Relaxed structures: CdZnO2

Biaxial strain was applied to CdZnO2 in the (010) plane. Positive strain is tensile. Indices refer to the conventional cell of the ordered crystal (Pmc21). The atoms and the rest of the lattice relaxed, so that the only stress is the imposed one.

CdZnO2 (Pmc21), relaxed in PBE+D3(BJ) (SIESTA):
{"group": "Pmc2_1", "cell": {"a": 3.422, "b": 6.037, "c": 5.496}, "sites": [["Cd", "2b", 0.5, 0.1751, 0.0011], ["O", "2a", 0, 0.3623, 0.1427], ["O", "2b", 0.5, 0.1823, 0.5936], ["Zn", "2a", 0, 0.3366, 0.502]]}

CdZnO2 (Pmc21), +0.75% biaxial strain in the (010) plane, relaxed in PBEsol (VASP):
{"group": "Pmc2_1", "cell": {"a": 3.405, "b": 5.932, "c": 5.532}, "sites": [["Cd", "2b", 0.5, 0.175, 0.9973], ["O", "2a", 0, 0.3602, 0.1455], ["O", "2b", 0.5, 0.1848, 0.5959], ["Zn", "2a", 0, 0.3371, 0.5007]]}

CdZnO2 (Pmc21), +0.75% biaxial strain in the (010) plane, relaxed in PBE+D3(BJ) (SIESTA):
{"group": "Pmc2_1", "cell": {"a": 3.447, "b": 5.976, "c": 5.537}, "sites": [["Cd", "2b", 0.5, 0.1773, 0.9988], ["O", "2a", 0, 0.3608, 0.1444], ["O", "2b", 0.5, 0.1835, 0.5946], ["Zn", "2a", 0, 0.3356, 0.5016]]}

CdZnO2 (Pmc21), +1.5% biaxial strain in the (010) plane, relaxed in PBEsol (VASP):
{"group": "Pmc2_1", "cell": {"a": 3.431, "b": 5.874, "c": 5.574}, "sites": [["Cd", "2b", 0.5, 0.1766, 0.9956], ["O", "2a", 0, 0.3584, 0.1468], ["O", "2b", 0.5, 0.1865, 0.5969], ["Zn", "2a", 0, 0.3364, 0.5001]]}

CdZnO2 (Pmc21), +1.5% biaxial strain in the (010) plane, relaxed in PBE+D3(BJ) (SIESTA):
{"group": "Pmc2_1", "cell": {"a": 3.473, "b": 5.921, "c": 5.578}, "sites": [["Cd", "2b", 0.5, 0.1792, 0.9969], ["O", "2a", 0, 0.3593, 0.1458], ["O", "2b", 0.5, 0.1848, 0.5956], ["Zn", "2a", 0, 0.3345, 0.5011]]}

CdZnO2 (Pmc21), +2.25% biaxial strain in the (010) plane, relaxed in PBEsol (VASP):
{"group": "Pmc2_1", "cell": {"a": 3.456, "b": 5.816, "c": 5.615}, "sites": [["Cd", "2b", 0.5, 0.1784, 0.9941], ["O", "2a", 0, 0.3567, 0.148], ["O", "2b", 0.5, 0.188, 0.5979], ["Zn", "2a", 0, 0.3354, 0.4994]]}

CdZnO2 (Pmc21), +2.25% biaxial strain in the (010) plane, relaxed in PBE+D3(BJ) (SIESTA):
{"group": "Pmc2_1", "cell": {"a": 3.498, "b": 5.863, "c": 5.619}, "sites": [["Cd", "2b", 0.5, 0.1808, 0.9958], ["O", "2a", 0, 0.3575, 0.1468], ["O", "2b", 0.5, 0.1866, 0.5969], ["Zn", "2a", 0, 0.3336, 0.4999]]}

CdZnO2 (Pmc21), +2.25% biaxial strain in the (010) plane, other dimensions held, relaxed in PBEsol (VASP):
{"group": "Pmc2_1", "cell": {"a": 3.456, "b": 5.99, "c": 5.615}, "sites": [["Cd", "2b", 0.5, 0.1743, 0.9976], ["O", "2a", 0, 0.3586, 0.145], ["O", "2b", 0.5, 0.1865, 0.597], ["Zn", "2a", 0, 0.3385, 0.4997]]}

CdZnO2 (Pmc21), +2.25% biaxial strain in the (010) plane, other dimensions held, relaxed in PBE+D3(BJ) (SIESTA):
{"group": "Pmc2_1", "cell": {"a": 3.498, "b": 6.038, "c": 5.619}, "sites": [["Cd", "2b", 0.5, 0.1767, 0.9993], ["O", "2a", 0, 0.3596, 0.1439], ["O", "2b", 0.5, 0.185, 0.5959], ["Zn", "2a", 0, 0.3367, 0.5003]]}
